Ba2GaSbO6 (Fm-3m)

The starting structure is a calculated one from the Alexandria database (agm002174725).

How was it computed?
r2SCAN: meta-GGA DFT (our DFT code), gave the structure
HSE06: hybrid DFT (our DFT code), relaxed for itself

Computing times, on virtual CPUs of a shared AMD EPYC server
Method | k-points | One run
r2SCAN (our DFT code) | 6×6×6 | 25 s on 1 CPU
mBJ (VASP) | 6×6×6 | not given
MN15-L (VASP) | 6×6×6 | not given
HSE06 (our DFT code) | 3×3×3 | 29 s on 1 CPU
HISS+SOC (our DFT code) | 3×3×3 | 1.8 min on 2 CPUs
One run is the wall time to compute the 10-atom cell from scratch, at fixed geometry with those k-points, plus any analysis of its bands, orbitals and charges, which differs between methods. Semilocal runs correct the energies, forces and stresses of HSE06 (our DFT code) and HISS+SOC (our DFT code) for a coarse k-mesh, and a single run's time leaves them out.

Spin-orbit coupling is left out of the properties listed below, though the crystal holds Sb. For the thermal conductivity, force constants were fitted to randomly displaced supercells, with k-meshes of their own, for the phonons' Boltzmann equation with three-phonon, four-phonon and isotope scattering. The crystal is perfect, ordered and at its 0 K volume, and conduction and scattering by electrons are left out. With r2SCAN or PBEsol, half of about 90 measured crystals came within a fifth and nine in ten within a factor of 2, not counting the softest and most anharmonic, for which no value is given. Heat that tunnels between modes is added, by Wigner's formula. A learned potential lacks long-range dipole forces, and is typically 10 to 25% from DFT. The HSE06 k-mesh is coarse, which can put its gap about 0.05 eV off.

What does the calculation predict?
Property | r2SCAN | HSE06
Band gap (eV) | 1.15 | 2.26
Formation energy (eV/atom) | −2.420 | −2.231
Volume per atom (Å³) | 13.09 | 13.00
Mean lattice thermal conductivity at 300 K (W/(m K)) | 7.00 | n/a

In r2SCAN the gap is direct; the valence edge is mainly O p; the conduction edge is mainly Ga s, Sb s and O s. The hybrid HISS+SOC in our DFT code disagrees on the band gap, giving 3.56 eV. Local-orbital PBEsol in the program CP2K disagrees on the band gap, giving 0.00 eV.

What is known of its stability?
At 0 K, r2SCAN finds no imaginary vibration at the zone centre.

Where are the atoms?
data_Ba2GaSbO6
_symmetry_space_group_name_H-M 'Fm-3m'
_symmetry_Int_Tables_number 225
_cell_length_a 8.059
_cell_length_b 8.059
_cell_length_c 8.059
_cell_angle_alpha 90
_cell_angle_beta 90
_cell_angle_gamma 90
loop_
_atom_site_label
_atom_site_fract_x
_atom_site_fract_y
_atom_site_fract_z
O1 0 0 0.2513
Ga1 0 0 0
Sb1 0 0 0.5
Ba1 0.25 0.25 0.25